Relaxed structures: Sn2Si5C6Ge

The amount of Ga in Sn2Si5C6Ge was varied, by putting it in place of one Si atom (site 2 of 5) in cells of 42, 28 and 14 atoms. In each cell the atoms and the lattice relaxed.

Sn2Si5C6Ge (Cm), relaxed in PBEsol:
{"group": "Cm", "cell": {"a": 11.128, "b": 3.189, "c": 10.09, "beta": 95.56}, "sites": [["C", "2a", 0.0173, 0, 0.9863], ["C", "2a", 0.0508, 0.5, 0.2443], ["C", "2a", 0.2115, 0.5, 0.8627], ["C", "2a", 0.2769, 0, 0.1754], ["C", "2a", 0.3811, 0.5, 0.4278], ["C", "2a", 0.4207, 0, 0.727], ["Ge", "2a", 0.1354, 0, 0.5945], ["Si", "2a", 0.0418, 0.5, 0.8866], ["Si", "2a", 0.1015, 0, 0.1601], ["Si", "2a", 0.2633, 0, 0.7839], ["Si", "2a", 0.4004, 0, 0.3225], ["Si", "2a", 0.4342, 0.5, 0.6184], ["Sn", "2a", 0.1857, 0.5, 0.4121], ["Sn", "2a", 0.3294, 0.5, 0.0485]]}

Sn2Si5C6Ge (Cm), relaxed in HSE06:
{"group": "Cm", "cell": {"a": 11.128, "b": 3.182, "c": 10.085, "beta": 95.49}, "sites": [["C", "2a", 0.017, 0, 0.987], ["C", "2a", 0.0513, 0.5, 0.245], ["C", "2a", 0.2116, 0.5, 0.8629], ["C", "2a", 0.2773, 0, 0.1746], ["C", "2a", 0.3808, 0.5, 0.4275], ["C", "2a", 0.4202, 0, 0.7271], ["Ge", "2a", 0.1353, 0, 0.5944], ["Si", "2a", 0.0418, 0.5, 0.8872], ["Si", "2a", 0.1016, 0, 0.1602], ["Si", "2a", 0.2627, 0, 0.7836], ["Si", "2a", 0.4005, 0, 0.3224], ["Si", "2a", 0.4346, 0.5, 0.6186], ["Sn", "2a", 0.1862, 0.5, 0.4114], ["Sn", "2a", 0.3291, 0.5, 0.0481]]}

Ga substituting for Si (site 2 of 5) in Sn2Si5C6Ge (Cm), 6.67% Ga, relaxed in r2SCAN:
42
Lattice="5.5838 -4.804 -0.0035 -5.5866 -4.8073 -0.0003 1.0183 -0.0037 -10.0805" pbc="T T T"
C 0.85 -6.396 -9.956
C 0.833 -3.222 -9.978
C 6.411 -4.813 -9.948
Si 0.445 -7.996 -8.974
Si 0.444 -1.627 -8.965
Si 0.434 -4.811 -8.936
C 4.131 -3.118 -8.779
C 4.151 -6.502 -8.736
C -1.486 -4.816 -8.68
Si -2.136 -6.419 -7.916
Ga 3.396 -4.813 -7.939
Si -2.095 -3.216 -7.881
C 1.668 -8.005 -7.353
C 1.483 -4.812 -7.286
C 1.623 -1.61 -7.334
Si -4.221 -4.794 -6.251
Si 1.333 -6.42 -6.248
Si 1.294 -3.21 -6.235
Ge -0.91 -6.711 -6.017
Ge 4.695 -4.543 -6.042
Ge -0.946 -3.161 -5.925
C 1.781 -6.399 -4.318
Sn -1.601 -4.935 -4.276
C -3.78 -4.817 -4.326
C 1.721 -3.207 -4.303
Sn 3.957 -6.25 -4.248
Sn 3.843 -3.23 -3.979
Si 1.482 -8.013 -3.267
Si 1.419 -4.818 -3.252
Si 1.429 -1.59 -3.259
C -0.342 -4.818 -2.507
C -0.336 -1.594 -2.497
C -0.275 -8.01 -2.436
C -2.91 -6.41 -1.785
C 2.68 -4.801 -1.775
C -2.905 -3.213 -1.768
Si -0.968 -3.21 -1.653
Si -0.946 -6.397 -1.611
Si 4.637 -4.815 -1.606
Sn 2.004 -6.41 -0.494
Sn -3.599 -4.814 -0.491
Sn 1.974 -3.201 -0.51

Ga substituting for Si (site 2 of 5) in Sn2Si5C6Ge (Cm), 6.67% Ga, relaxed in PBEsol:
42
Lattice="5.5723 -4.7913 -0.0036 -5.5748 -4.7941 0 1.0165 -0.0035 -10.0657" pbc="T T T"
C 0.835 -3.213 -9.955
C 0.852 -6.379 -9.933
C 6.402 -4.8 -9.924
Si 0.447 -7.975 -8.949
Si 0.434 -4.797 -8.917
Si 0.446 -1.622 -8.944
C 4.122 -3.114 -8.768
C 4.141 -6.482 -8.733
C -1.484 -4.803 -8.678
Si -2.139 -6.398 -7.914
Ga 3.375 -4.803 -7.947
Si -2.1 -3.207 -7.884
C 1.658 -7.983 -7.341
C 1.478 -4.799 -7.273
C 1.616 -1.605 -7.323
Si 1.345 -6.403 -6.235
Si -4.201 -4.783 -6.24
Si 1.314 -3.199 -6.225
Ge -0.908 -6.69 -6.011
Ge 4.68 -4.538 -6.043
Ge -0.938 -3.145 -5.929
C 1.772 -6.383 -4.314
Sn -1.6 -4.909 -4.255
C -3.778 -4.803 -4.324
C 1.716 -3.198 -4.301
Sn 3.945 -6.243 -4.219
Sn 3.838 -3.223 -3.967
Si 1.476 -7.993 -3.266
Si 1.426 -1.585 -3.256
Si 1.415 -4.805 -3.248
C -0.336 -4.804 -2.493
C -0.328 -1.59 -2.481
C -0.269 -7.989 -2.424
C -2.898 -6.392 -1.79
C 2.68 -4.788 -1.781
C -2.895 -3.205 -1.774
Si -0.945 -6.38 -1.6
Si 4.628 -4.801 -1.595
Si -0.964 -3.201 -1.643
Sn 1.993 -6.395 -0.502
Sn -3.598 -4.8 -0.497
Sn 1.967 -3.192 -0.517

Ga substituting for Si (site 2 of 5) in Sn2Si5C6Ge (Cm), 6.67% Ga, relaxed in HSE06:
42
Lattice="5.5672 -4.7924 -0.0035 -5.5703 -4.7959 -0.0007 1.015 -0.0041 -10.058" pbc="T T T"
C 0.837 -3.215 -9.956
C 0.855 -6.381 -9.933
C 6.399 -4.802 -9.925
Si 0.445 -7.977 -8.951
Si 0.433 -4.8 -8.915
Si 0.444 -1.624 -8.944
C 4.117 -3.11 -8.767
C 4.137 -6.488 -8.728
C -1.485 -4.805 -8.672
Si -2.132 -6.403 -7.905
Ga 3.382 -4.803 -7.931
Si -2.091 -3.209 -7.871
C 1.662 -7.986 -7.337
C 1.476 -4.801 -7.269
C 1.618 -1.606 -7.318
Si 1.336 -6.405 -6.233
Si -4.201 -4.783 -6.237
Si 1.299 -3.201 -6.221
Ge -0.908 -6.694 -6.003
Ge 4.681 -4.534 -6.026
Ge -0.943 -3.151 -5.912
C 1.777 -6.384 -4.308
Sn -1.598 -4.922 -4.258
C -3.766 -4.805 -4.316
C 1.72 -3.199 -4.292
Sn 3.942 -6.236 -4.226
Sn 3.83 -3.221 -3.962
Si 1.475 -7.995 -3.261
Si 1.423 -1.586 -3.252
Si 1.413 -4.806 -3.245
C -0.344 -4.807 -2.501
C -0.338 -1.59 -2.489
C -0.279 -7.991 -2.431
C -2.905 -6.394 -1.779
C 2.67 -4.79 -1.769
C -2.9 -3.206 -1.763
Si -0.946 -6.382 -1.603
Si 4.622 -4.803 -1.598
Si -0.966 -3.202 -1.646
Sn 1.996 -6.396 -0.498
Sn -3.592 -4.802 -0.494
Sn 1.967 -3.193 -0.513

Ga substituting for Si (site 2 of 5) in Sn2Si5C6Ge (Cm), 10% Ga, relaxed in r2SCAN:
28
Lattice="-5.5745 1.6148 0.0047 0.0011 6.4631 0.001 1.021 -3.233 -10.0692" pbc="T T T"
C 0.829 -0.001 -9.924
C 0.867 3.23 -9.946
Si 0.433 -1.632 -8.923
Si 0.451 1.629 -8.948
C -1.455 -1.697 -8.724
C -1.442 1.692 -8.729
Ga -2.169 -0.003 -7.895
Si -2.105 3.227 -7.892
C -4.087 -0.003 -7.266
C -3.933 3.23 -7.317
Si -4.261 1.615 -6.212
Si -4.255 4.844 -6.217
Ge -0.929 0.081 -5.953
Ge -0.926 3.152 -5.95
C -3.817 1.618 -4.276
C -3.784 4.843 -4.291
Sn -1.608 4.854 -4.231
Sn -1.667 1.609 -4.126
Si -4.132 3.237 -3.231
Si -4.13 6.456 -3.24
C -0.331 4.839 -2.477
C -0.323 1.625 -2.449
C -2.901 6.461 -1.775
C -2.906 3.232 -1.74
Si -0.95 -0.005 -1.613
Si -0.958 3.237 -1.602
Sn -3.575 1.603 -0.493
Sn -3.584 4.857 -0.489

Ga substituting for Si (site 2 of 5) in Sn2Si5C6Ge (Cm), 10% Ga, relaxed in PBEsol:
28
Lattice="-5.5637 1.6095 0.004 0.0014 6.4429 0.0017 1.0172 -3.2239 -10.053" pbc="T T T"
C 0.83 -0.001 -9.899
C 0.867 3.218 -9.921
Si 0.432 -1.627 -8.903
Si 0.452 1.622 -8.925
C -1.454 -1.69 -8.714
C -1.442 1.681 -8.723
Ga -2.18 -0.004 -7.899
Si -2.11 3.214 -7.889
C -3.928 3.218 -7.306
C -4.087 -0.005 -7.25
Si -4.24 1.612 -6.201
Si -4.235 4.824 -6.205
Ge -0.931 0.111 -5.954
Ge -0.925 3.116 -5.945
C -3.824 1.613 -4.275
C -3.778 4.827 -4.29
Sn -1.6 4.84 -4.223
Sn -1.678 1.604 -4.081
Si -4.127 3.228 -3.23
Si -4.126 6.433 -3.241
C -0.325 4.823 -2.467
C -0.312 1.62 -2.428
C -2.889 6.441 -1.784
C -2.896 3.221 -1.747
Si -0.945 -0.008 -1.604
Si -0.954 3.228 -1.592
Sn -3.572 1.597 -0.501
Sn -3.583 4.842 -0.497

Ga substituting for Si (site 2 of 5) in Sn2Si5C6Ge (Cm), 10% Ga, relaxed in HSE06:
28
Lattice="-5.5598 1.6106 0.004 0.0011 6.4466 0.0012 1.0169 -3.2251 -10.0476" pbc="T T T"
C 0.833 -0.001 -9.902
C 0.871 3.221 -9.925
Si 0.431 -1.629 -8.903
Si 0.451 1.625 -8.928
C -1.453 -1.694 -8.715
C -1.44 1.687 -8.72
Ga -2.168 -0.003 -7.885
Si -2.102 3.218 -7.882
C -3.923 3.221 -7.303
C -4.08 -0.004 -7.249
Si -4.243 1.612 -6.198
Si -4.238 4.83 -6.204
Ge -0.927 0.087 -5.937
Ge -0.925 3.141 -5.936
C -3.806 1.614 -4.267
C -3.773 4.83 -4.282
Sn -1.607 4.841 -4.212
Sn -1.668 1.607 -4.102
Si -4.124 3.229 -3.225
Si -4.122 6.439 -3.236
C -0.333 4.826 -2.471
C -0.325 1.621 -2.441
C -2.896 6.444 -1.771
C -2.901 3.224 -1.736
Si -0.948 -0.006 -1.607
Si -0.957 3.229 -1.595
Sn -3.566 1.598 -0.498
Sn -3.577 4.845 -0.493

Ga substituting for Si (site 2 of 5) in Sn2Si5C6Ge (Cm), 20% Ga, relaxed in r2SCAN:
14
Lattice="0 -3.2324 0 -5.5944 -1.6162 0.0225 1.0574 0 -10.1293" pbc="T T T"
C 0.918 -3.232 -9.994
Si 0.48 -1.616 -8.995
C -1.386 -1.616 -8.829
Ga -2.138 -3.232 -7.967
C -4.077 -3.232 -7.275
Si -4.269 -1.616 -6.227
Ge -0.94 -3.232 -5.982
C -3.818 -1.616 -4.299
Sn -1.644 -1.616 -4.152
Si -4.135 -3.232 -3.236
C -0.305 -1.616 -2.463
C -2.888 -3.232 -1.78
Si -0.93 -3.232 -1.597
Sn -3.566 -1.616 -0.497

Ga substituting for Si (site 2 of 5) in Sn2Si5C6Ge (Cm), 20% Ga, relaxed in PBEsol:
14
Lattice="0 -3.2241 0 -5.5797 -1.612 0.0186 1.0478 0 -10.1091" pbc="T T T"
C 0.913 -3.224 -9.964
Si 0.475 -1.612 -8.969
C -1.393 -1.612 -8.818
Ga -2.153 -3.224 -7.97
C -4.076 -3.224 -7.26
Si -4.248 -1.612 -6.213
Ge -0.946 -3.224 -5.981
C -3.817 -1.612 -4.298
Sn -1.642 -1.612 -4.127
Si -4.127 -3.224 -3.238
C -0.297 -1.612 -2.445
C -2.874 -3.224 -1.791
Si -0.926 -3.224 -1.587
Sn -3.561 -1.612 -0.509

Ga substituting for Si (site 2 of 5) in Sn2Si5C6Ge (Cm), 20% Ga, relaxed in HSE06:
14
Lattice="0 -3.2103 0 -5.5911 -1.6051 0.0206 1.0533 0 -10.1311" pbc="T T T"
C 0.923 -3.21 -9.994
Si 0.472 -1.605 -8.992
C -1.388 -1.605 -8.844
Ga -2.159 -3.21 -7.99
C -4.078 -3.21 -7.288
Si -4.261 -1.605 -6.232
Ge -0.932 -3.21 -6.006
C -3.808 -1.605 -4.298
Sn -1.66 -1.605 -4.112
Si -4.133 -3.21 -3.233
C -0.303 -1.605 -2.458
C -2.885 -3.21 -1.785
Si -0.929 -3.21 -1.584
Sn -3.563 -1.605 -0.5
